Relaxed structures from a DFT study of Cl on O's site in Y3Al5O12 (Ia-3d)

They can include metastable forms and reference structures, such as a clean host or a free molecule. Learned potentials proposed many of the starting structures, and made any amorphous part.

A periodic cell (Al20ClO47Y12, charge -1), relaxed in DD-RSH-CAM:
80
Lattice="6.0052 6.0052 -6.0052 6.0052 6.0052 6.0052 6.0052 -6.0052 -6.0052" pbc="T T T"
O 11.615 0.627 -10.244
Al 10.495 -0.001 -9.069
O 13.229 2.407 -8.668
O 9.384 1.188 -8.442
Al 12.047 3.001 -7.513
O 8.338 3.208 -7.228
O 7.798 -0.364 -6.575
O 6.586 -4.254 -6.421
O 11.434 1.797 -6.381
O 12.66 4.22 -6.39
Al 11.957 -0.037 -6.224
Al 8.941 4.62 -6.216
Al 9.015 -1.512 -6.01
Al 5.99 -0.016 -5.985
Y 8.998 1.525 -5.97
Y 15.01 4.485 -5.998
Al 5.996 5.965 -5.955
O 6.577 1.764 -5.61
O 10.247 -0.359 -5.466
O 13.829 6.375 -5.407
O 7.743 5.606 -5.238
O 9.571 3.426 -4.866
O 8.405 -2.652 -4.817
O 14.489 2.674 -4.838
Y 6.009 -3.021 -4.523
Al 6.022 2.991 -4.49
Y 11.858 3.244 -4.536
O 6.351 -0.613 -4.203
O 11.706 5.468 -4.16
Cl 12.636 0.692 -4.112
O 8.651 1.203 -3.602
O 15.361 4.8 -3.615
O 9.4 7.228 -3.591
O 4.83 2.425 -3.357
O 7.233 3.564 -3.351
O 13.196 8.398 -3.393
Y 7.537 5.996 -3.06
Al 7.497 0.003 -3.027
Al 9 3.03 -3.019
Al 10.516 6.03 -2.988
Al 15.009 8.969 -3.012
Y 4.504 -0.037 -2.913
Y 10.459 -0.041 -2.894
Y 13.526 6.004 -2.943
O 10.765 2.438 -2.658
O 13.192 3.616 -2.675
O 4.807 -2.438 -2.618
O 8.629 -1.213 -2.434
O 2.744 1.31 -2.449
O 9.391 4.803 -2.433
O 5.636 5.395 -1.891
O 6.412 0.612 -1.797
O 11.645 6.592 -1.764
Y 6.006 2.974 -1.52
Al 12.009 2.988 -1.53
Y 11.988 8.96 -1.491
O 8.427 2.654 -1.2
O 3.608 3.397 -1.224
O 9.598 8.64 -1.241
O 7.79 6.372 -0.656
O 10.2 0.36 -0.595
O 4.405 -0.355 -0.415
O 11.433 4.189 -0.368
Y 3.014 1.433 -0.097
Al 6.081 0.068 0.024
Al 9.011 1.509 -0.004
Al 9.006 7.504 -0.024
Y 8.978 4.511 0.053
O 6.577 4.249 0.31
O 5.471 1.836 0.353
O 11.385 10.193 0.414
O 10.198 6.351 0.57
O 9.616 2.619 1.206
Al 6.011 3.05 1.488
O 8.651 4.71 2.394
O 4.784 3.616 2.615
Al 3.005 2.986 2.964
Al 9.027 9.015 2.963
Al 7.873 5.716 3.71
O 6.241 5.29 4.296

A periodic cell (Al20ClO47Y12, net moment 1 μB), relaxed in DD-RSH-CAM:
80
Lattice="6.0052 6.0052 -6.0052 6.0052 6.0052 6.0052 6.0052 -6.0052 -6.0052" pbc="T T T"
Al 12.003 0.004 -11.954
O 11.651 0.631 -10.233
Al 10.488 0.006 -9.082
Al 9.033 2.99 -8.996
O 13.222 2.382 -8.674
O 9.38 1.214 -8.439
Al 12.033 3 -7.529
O 8.459 3.399 -7.208
O 7.79 -0.352 -6.617
O 6.613 -4.219 -6.386
O 11.437 1.786 -6.398
O 12.577 4.234 -6.397
Al 11.926 -0.066 -6.271
Y 15.068 4.493 -6.055
Al 9 -1.496 -6.044
Y 9.003 1.501 -5.992
Al 9.031 4.511 -5.981
O 6.583 1.789 -5.645
O 10.237 -0.362 -5.545
O 7.824 5.655 -5.398
O 13.79 6.38 -5.423
O 8.41 -2.622 -4.819
O 14.463 2.635 -4.808
O 9.608 3.374 -4.783
Y 6.013 -2.999 -4.523
Al 6.019 2.987 -4.497
Y 11.914 3.227 -4.518
O 6.368 -0.577 -4.248
Cl 12.54 0.665 -4.153
O 11.634 5.46 -4.216
O 8.654 1.184 -3.595
O 15.35 4.808 -3.604
O 9.376 7.218 -3.622
O 4.799 2.398 -3.371
O 7.242 3.559 -3.37
O 13.21 8.454 -3.367
Y 7.526 5.994 -3.055
Al 8.986 -3.014 -3.021
Y 4.561 0.014 -3.049
Al 7.496 0 -3.035
Al 9.017 2.974 -2.987
Al 15.014 3.021 -3.024
Al 10.498 6.026 -2.99
Y 13.511 6.051 -3.008
Y 10.419 -0.122 -2.783
O 4.832 -2.421 -2.664
O 13.208 3.589 -2.664
O 10.782 2.447 -2.626
O 8.543 -1.251 -2.418
O 9.371 4.801 -2.421
O 2.724 1.181 -2.299
O 5.634 5.363 -1.926
O 6.371 0.605 -1.821
O 11.637 6.586 -1.796
Y 6.015 2.964 -1.529
Al 12.011 2.994 -1.512
Y 11.897 9.04 -1.486
O 8.408 2.634 -1.207
O 3.591 3.372 -1.233
O 9.567 8.579 -1.248
O 7.769 6.343 -0.662
O 4.23 -0.367 -0.577
O 10.227 0.418 -0.544
O 11.422 4.208 -0.373
Al 6.024 0.023 -0.031
Y 3.054 1.525 0.021
Al 8.989 1.514 0.02
Y 9.01 4.496 -0.035
Al 12.007 6.008 -0.029
Al 8.972 7.486 -0.021
O 5.432 1.801 0.345
O 6.575 4.222 0.304
O 11.419 10.236 0.456
O 10.188 6.349 0.572
O 9.584 2.659 1.209
Al 6.008 3.024 1.483
O 8.71 4.764 2.481
O 4.765 3.599 2.581
Al 7.732 5.814 3.417
O 6.392 5.353 4.345
